Relaxed structures: Y2NiZnO6

In Y2NiZnO6, one Zn atom in 4 was replaced by Al or Cd. All runs used one cell of 40 atoms, in which the atoms and the lattice relaxed.

Y2NiZnO6 (R-3), relaxed in r2SCAN (our DFT code):
{"group": "R-3", "cell": {"a": 5.432, "c": 12.551}, "sites": [["Ni", "3b", 0, 0, 0.5], ["O", "18f", 0.0227, 0.6007, 0.2505], ["Y", "6c", 0, 0, 0.2577], ["Zn", "3a", 0, 0, 0]]}

Y2NiZnO6 (R-3), relaxed in optPBE-vdW (VASP):
{"group": "R-3", "cell": {"a": 5.52, "c": 12.665}, "sites": [["Ni", "3b", 0, 0, 0.5], ["O", "18f", 0.0238, 0.6063, 0.2512], ["Y", "6c", 0, 0, 0.2594], ["Zn", "3a", 0, 0, 0]]}

Y2NiZnO6 (R-3), relaxed in r2SCAN+rVV10 (our DFT code):
{"group": "R-3", "cell": {"a": 5.416, "c": 12.492}, "sites": [["Ni", "3b", 0, 0, 0.5], ["O", "18f", 0.0217, 0.5995, 0.2503], ["Y", "6c", 0, 0, 0.2566], ["Zn", "3a", 0, 0, 0]]}

Al substituting for Zn in Y2NiZnO6 (R-3), 1 in 4, spin-polarized, relaxed in r2SCAN (our DFT code):
{"group": "R-3", "cell": {"a": 10.81, "c": 12.552}, "sites": [["Al", "3a", 0, 0, 0], ["Ni", "3b", 0, 0, 0.5], ["Ni", "9d", 0, 0.5, 0.5], ["O", "18f", 0.0096, 0.3003, 0.7514], ["O", "18f", 0.0143, 0.7999, 0.7457], ["O", "18f", 0.0345, 0.8778, 0.4172], ["O", "18f", 0.0398, 0.1638, 0.9169], ["Y", "6c", 0, 0, 0.2562], ["Y", "18f", 0.0007, 0.4992, 0.256], ["Zn", "9e", 0, 0.5, 0]]}

Al substituting for Zn in Y2NiZnO6 (R-3), 1 in 4, spin-polarized, relaxed in PBEsol (our DFT code):
{"group": "R-3", "cell": {"a": 10.803, "c": 12.445}, "sites": [["Al", "3a", 0, 0, 0], ["Ni", "3b", 0, 0, 0.5], ["Ni", "9d", 0, 0.5, 0.5], ["O", "18f", 0.0112, 0.3024, 0.7499], ["O", "18f", 0.015, 0.8012, 0.7448], ["O", "18f", 0.0344, 0.8774, 0.4169], ["O", "18f", 0.0386, 0.1636, 0.9162], ["Y", "6c", 0, 0, 0.2563], ["Y", "18f", 0.0013, 0.4991, 0.2572], ["Zn", "9e", 0, 0.5, 0]]}

Al substituting for Zn in Y2NiZnO6 (R-3), 1 in 4, spin-polarized, relaxed in optPBE-vdW (VASP):
{"group": "R-3", "cell": {"a": 10.977, "c": 12.656}, "sites": [["Al", "3a", 0, 0, 0], ["Ni", "3b", 0, 0, 0.5], ["Ni", "9d", 0, 0.5, 0.5], ["O", "18f", 0.0115, 0.3044, 0.75], ["O", "18f", 0.0159, 0.803, 0.7441], ["O", "18f", 0.0333, 0.8761, 0.4169], ["O", "18f", 0.036, 0.1618, 0.9161], ["Y", "6c", 0, 0, 0.2557], ["Y", "18f", 0.0017, 0.499, 0.2577], ["Zn", "9e", 0, 0.5, 0]]}

Al substituting for Zn in Y2NiZnO6 (R-3), 1 in 4, spin-polarized, relaxed in r2SCAN+rVV10 (our DFT code):
{"group": "R-3", "cell": {"a": 10.778, "c": 12.501}, "sites": [["Al", "3a", 0, 0, 0], ["Ni", "3b", 0, 0, 0.5], ["Ni", "9d", 0, 0.5, 0.5], ["O", "18f", 0.0086, 0.2993, 0.7521], ["O", "18f", 0.0139, 0.7995, 0.7458], ["O", "18f", 0.0346, 0.8776, 0.4172], ["O", "18f", 0.0407, 0.164, 0.917], ["Y", "6c", 0, 0, 0.2561], ["Y", "18f", 0.0003, 0.499, 0.2549], ["Zn", "9e", 0, 0.5, 0]]}

Cd substituting for Zn in Y2NiZnO6 (R-3), 1 in 4, relaxed in r2SCAN (our DFT code):
{"group": "R-3", "cell": {"a": 10.907, "c": 12.919}, "sites": [["Cd", "3a", 0, 0, 0], ["Ni", "3b", 0, 0, 0.5], ["Ni", "9d", 0, 0.5, 0.5], ["O", "18f", 0.002, 0.1953, 0.2302], ["O", "18f", 0.0056, 0.7146, 0.2378], ["O", "18f", 0.0268, 0.8734, 0.4168], ["O", "18f", 0.0577, 0.2097, 0.9353], ["Y", "6c", 0, 0, 0.276], ["Y", "18f", 0.0085, 0.5018, 0.7586], ["Zn", "9e", 0, 0.5, 0]]}

Cd substituting for Zn in Y2NiZnO6 (R-3), 1 in 4, relaxed in PBEsol (our DFT code):
{"group": "R-3", "cell": {"a": 10.872, "c": 12.886}, "sites": [["Cd", "3a", 0, 0, 0], ["Ni", "3b", 0, 0, 0.5], ["Ni", "9d", 0, 0.5, 0.5], ["O", "18f", 0.0029, 0.1947, 0.2289], ["O", "18f", 0.0075, 0.7155, 0.2361], ["O", "18f", 0.0259, 0.8725, 0.4163], ["O", "18f", 0.0579, 0.2114, 0.9371], ["Y", "6c", 0, 0, 0.2768], ["Y", "18f", 0.0088, 0.5017, 0.7595], ["Zn", "9e", 0, 0.5, 0]]}

Cd substituting for Zn in Y2NiZnO6 (R-3), 1 in 4, relaxed in optPBE-vdW (VASP):
{"group": "R-3", "cell": {"a": 11.046, "c": 13.172}, "sites": [["Cd", "3a", 0, 0, 0], ["Ni", "3b", 0, 0, 0.5], ["Ni", "9d", 0, 0.5, 0.5], ["O", "18f", 0.0035, 0.1917, 0.2267], ["O", "18f", 0.0095, 0.7151, 0.235], ["O", "18f", 0.0227, 0.8701, 0.4159], ["O", "18f", 0.0585, 0.2144, 0.9387], ["Y", "6c", 0, 0, 0.2791], ["Y", "18f", 0.0107, 0.5028, 0.7607], ["Zn", "9e", 0, 0.5, 0]]}

Cd substituting for Zn in Y2NiZnO6 (R-3), 1 in 4, relaxed in r2SCAN+rVV10 (our DFT code):
{"group": "R-3", "cell": {"a": 10.885, "c": 12.821}, "sites": [["Cd", "3a", 0, 0, 0], ["Ni", "3b", 0, 0, 0.5], ["Ni", "9d", 0, 0.5, 0.5], ["O", "18f", 0.0019, 0.1963, 0.2311], ["O", "18f", 0.0043, 0.714, 0.239], ["O", "18f", 0.0282, 0.8744, 0.4167], ["O", "18f", 0.0565, 0.2083, 0.9346], ["Y", "6c", 0, 0, 0.2742], ["Y", "18f", 0.007, 0.501, 0.7574], ["Zn", "9e", 0, 0.5, 0]]}

Cd substituting for Zn in Y2NiZnO6 (R-3), 1 in 4, relaxed in HSE06 (our DFT code):
{"group": "R-3", "cell": {"a": 10.866, "c": 13.019}, "sites": [["Cd", "3a", 0, 0, 0], ["Ni", "3b", 0, 0, 0.5], ["Ni", "9d", 0, 0.5, 0.5], ["O", "18f", 0.0007, 0.1925, 0.2283], ["O", "18f", 0.0063, 0.715, 0.2351], ["O", "18f", 0.0228, 0.8719, 0.4175], ["O", "18f", 0.0601, 0.2124, 0.9361], ["Y", "6c", 0, 0, 0.2786], ["Y", "18f", 0.0117, 0.503, 0.7604], ["Zn", "9e", 0, 0.5, 0]]}
